Relaxed structures: SiC

A uniaxial stress strained SiC along [110]. Positive strain is tensile. The atoms and the rest of the lattice relaxed, so that the only stress is the imposed one.

SiC (F-43m), -3% uniaxial strain along [110], relaxed in PBE (VASP):
{"group": "Imm2", "cell": {"a": 3.004, "b": 3.091, "c": 4.425}, "sites": [["C", "2a", 0, 0, 0.9986], ["Si", "2b", 0, 0.5, 0.7514]]}

SiC (F-43m), -1.5% uniaxial strain along [110], relaxed in PBE (VASP):
{"group": "Imm2", "cell": {"a": 3.05, "b": 3.094, "c": 4.402}, "sites": [["C", "2a", 0, 0, 0.0007], ["Si", "2b", 0, 0.5, 0.2493]]}

SiC (F-43m), +1.5% uniaxial strain along [110], relaxed in PBE (VASP):
{"group": "Imm2", "cell": {"a": 3.099, "b": 3.143, "c": 4.356}, "sites": [["C", "2a", 0, 0, 0.0006], ["Si", "2b", 0, 0.5, 0.2494]]}

SiC (F-43m), +3% uniaxial strain along [110], relaxed in PBE (VASP):
{"group": "Imm2", "cell": {"a": 3.102, "b": 3.19, "c": 4.333}, "sites": [["C", "2a", 0, 0, 0.9988], ["Si", "2b", 0, 0.5, 0.7512]]}

SiC (F-43m), +3% uniaxial strain along [110], other dimensions held, relaxed in PBE (VASP):
{"group": "Imm2", "cell": {"a": 3.097, "b": 3.19, "c": 4.379}, "sites": [["C", "2a", 0, 0, 0.0012], ["Si", "2b", 0, 0.5, 0.2488]]}
